Relaxed structures: Mo2S3Se

In Mo2S3Se, one Se atom in 4 was replaced by Cl, Br or Te. All runs used one cell of 24 atoms, in which the atoms and the lattice relaxed.

Cl substituting for Se in Mo2S3Se (P21/m), 1 in 4, relaxed in r2SCAN+D3(BJ) (VASP):
24
Lattice="-5.5445 -3.1966 0.0162 5.5445 -3.1966 -0.0162 -0.0408 3.1966 12.4875" pbc="T T T"
S 0.466 -3.996 1.504
S -2.304 -2.398 1.542
S 3.241 -2.397 1.526
S 0.466 -0.799 1.503
Mo 5.108 -2.397 3.043
Mo 2.303 -3.996 3.052
Mo -0.437 -2.398 3.059
Mo 2.303 -0.799 3.053
S 0.476 -3.996 4.603
S 0.474 -0.799 4.6
Se -2.293 -2.395 4.769
Se 3.252 -2.399 4.753
Cl -3.292 -0.799 7.749
Se 2.246 -0.799 7.725
S -0.512 -2.396 7.883
S -0.512 0.798 7.883
Mo -2.323 -2.412 9.434
Mo -5.178 -0.799 9.449
Mo 0.387 -0.799 9.432
Mo -2.323 0.813 9.434
S -3.284 -0.799 10.942
S 2.277 -0.799 10.941
S -0.516 -2.415 10.987
S -0.516 0.817 10.987

Cl substituting for Se in Mo2S3Se (P21/m), 1 in 4, relaxed in rev-vdW-DF2 (VASP):
24
Lattice="-5.5267 -3.1911 0.0181 5.5267 -3.1911 -0.0181 -0.0449 3.1911 12.5035" pbc="T T T"
S 0.465 -3.989 1.487
S -2.296 -2.394 1.526
S 3.231 -2.393 1.508
S 0.465 -0.798 1.486
Mo 5.093 -2.394 3.042
Mo 2.297 -3.989 3.052
Mo -0.434 -2.393 3.06
Mo 2.297 -0.798 3.052
S 0.476 -3.989 4.622
S 0.474 -0.798 4.62
Se -2.283 -2.391 4.794
Se 3.244 -2.395 4.776
Cl -3.293 -0.798 7.745
Se 2.23 -0.798 7.707
S -0.515 -2.386 7.877
S -0.515 0.79 7.877
Mo 0.388 -0.798 9.45
Mo -2.334 -2.393 9.45
Mo -5.149 -0.798 9.461
Mo -2.334 0.797 9.45
S -0.52 -2.412 11.017
S -3.279 -0.798 10.991
S 2.273 -0.798 10.974
S -0.52 0.816 11.017

Br substituting for Se in Mo2S3Se (P21/m), 1 in 4, relaxed in r2SCAN+D3(BJ) (VASP):
24
Lattice="-5.5514 -3.2046 0.0264 5.5514 -3.2046 -0.0264 -0.0639 3.2046 12.5696" pbc="T T T"
S 0.471 -4.006 1.51
S 3.247 -2.404 1.527
S 0.47 -0.801 1.507
S -2.305 -2.403 1.553
Mo 5.12 -2.403 3.037
Mo 2.312 -4.006 3.056
Mo -0.431 -2.403 3.063
Mo 2.311 -0.801 3.052
S 0.482 -4.006 4.603
S 0.483 -0.801 4.603
Se -2.285 -2.406 4.777
Se 3.267 -2.401 4.75
Br -3.329 -0.801 7.68
Se 2.218 -0.801 7.807
S -0.546 -2.404 7.981
S -0.546 0.802 7.981
Mo -2.356 -2.428 9.531
Mo 0.363 -0.801 9.52
Mo -2.356 0.825 9.531
Mo -5.215 -0.801 9.551
S -3.311 -0.801 11.023
S 2.251 -0.801 11.033
S -0.541 -2.418 11.081
S -0.541 0.815 11.081

Br substituting for Se in Mo2S3Se (P21/m), 1 in 4, relaxed in rev-vdW-DF2 (VASP):
24
Lattice="-5.5374 -3.1999 0.0285 5.5374 -3.1999 -0.0285 -0.0683 3.1999 12.5816" pbc="T T T"
S 0.47 -4 1.494
S -2.298 -2.399 1.538
S 3.239 -2.4 1.51
S 0.469 -0.8 1.491
Mo 5.109 -2.401 3.036
Mo 2.308 -4 3.056
Mo -0.428 -2.399 3.065
Mo 2.306 -0.8 3.052
S 0.482 -4 4.621
S 0.484 -0.8 4.623
Se -2.277 -2.403 4.801
Se 3.261 -2.397 4.773
Br -3.337 -0.8 7.672
Se 2.206 -0.8 7.789
S -0.551 -2.395 7.972
S -0.551 0.795 7.972
Mo -2.366 -2.408 9.543
Mo 0.362 -0.8 9.533
Mo -2.366 0.808 9.543
Mo -5.194 -0.8 9.559
S -0.545 -2.415 11.106
S -3.31 -0.8 11.068
S 2.249 -0.8 11.058
S -0.545 0.815 11.106

Te substituting for Se in Mo2S3Se (P21/m), 1 in 4, relaxed in r2SCAN+D3(BJ) (VASP):
24
Lattice="-5.5588 -3.2136 0.0365 5.5588 -3.2136 -0.0365 -0.0859 3.2136 12.7134" pbc="T T T"
S 0.476 -4.017 1.512
S 3.253 -2.412 1.525
S 0.474 -0.803 1.508
S -2.305 -2.409 1.561
Mo 5.134 -2.412 3.027
Mo 2.321 -0.803 3.049
Mo 2.323 -4.017 3.056
Mo -0.425 -2.409 3.063
S 0.487 -4.017 4.595
S 0.493 -0.803 4.601
Se 3.283 -2.403 4.743
Se -2.276 -2.417 4.78
Te -3.371 -0.803 7.766
Se 2.195 -0.803 7.947
S -0.58 -2.41 8.133
S -0.58 0.803 8.133
Mo -2.4 -2.423 9.686
Mo -5.235 -0.803 9.708
Mo 0.34 -0.803 9.663
Mo -2.4 0.816 9.686
S -0.556 -2.403 11.227
S -3.34 -0.803 11.187
S 2.213 -0.803 11.176
S -0.556 0.796 11.227

Te substituting for Se in Mo2S3Se (P21/m), 1 in 4, relaxed in rev-vdW-DF2 (VASP):
24
Lattice="-5.5558 -3.2126 0.0393 5.5558 -3.2126 -0.0393 -0.0923 3.2126 12.725" pbc="T T T"
S 0.477 -4.016 1.499
S -2.304 -2.408 1.549
S 3.252 -2.411 1.51
S 0.474 -0.803 1.495
Mo 5.132 -2.411 3.026
Mo 2.321 -0.803 3.049
Mo 2.323 -4.016 3.057
Mo -0.423 -2.408 3.065
S 0.488 -4.016 4.611
S 0.495 -0.803 4.618
Se -2.271 -2.417 4.803
Se 3.285 -2.402 4.763
Te -3.378 -0.803 7.757
Se 2.185 -0.803 7.936
S -0.589 -2.409 8.128
S -0.589 0.803 8.128
Mo -2.407 -2.422 9.698
Mo -5.239 -0.803 9.721
Mo 0.332 -0.803 9.672
Mo -2.407 0.815 9.698
S -3.346 -0.803 11.215
S 2.205 -0.803 11.2
S -0.563 -2.403 11.251
S -0.563 0.796 11.251
